RuCuAl2 (P4/mmm)

This crystal was modelled from RuNiAl2 (P4/mmm; itself made from CoFe by substitution) by replacing Ni by Cu.

Method
LDA: plane-wave DFT (VASP), gave the structure
SevenNet-0: machine-learned potential, relaxed for itself

Computing times, on virtual CPUs of a shared server
Method | k-points | One run
LDA (VASP) | 13×13×7 | 61 s on 1 CPU
SevenNet-0 | n/a | under 1 s on 1 CPU
One run is the wall time to compute the 4-atom cell from scratch, at fixed geometry with those k-points, plus any analysis of its bands, orbitals and charges, which differs between methods.

The density of states is a broadened average over interpolated bands, and can be 20% or more from the value at the Fermi level itself. The Fermi velocity is from interpolated bands, which at times puts it 10 to 20% too low.

Properties
Property | LDA | SevenNet-0
Formation energy (eV/atom) | −0.523 | −0.559
Volume per atom (Å³) | 12.78 | 13.41
Bulk modulus (GPa) | n/a | 163
Density of states at E_F (states/eV per atom) | 0.31 | n/a
Highest phonon at Γ (cm⁻¹) | 420 | 343
Mean Fermi velocity (10⁵ m/s) | 6.5 | n/a

It has no band gap in LDA, and the states at the Fermi level are mainly Ru d and Cu d.

Stability
At 0 K, LDA finds no imaginary vibration at the zone centre.

Structure
Tetragonal, P4/mmm (No. 123), with a = 3.021 Å, c = 5.601 Å
Al 2g (0, 0, 0.257)
Cu 1c (1/2, 1/2, 0)
Ru 1d (1/2, 1/2, 1/2)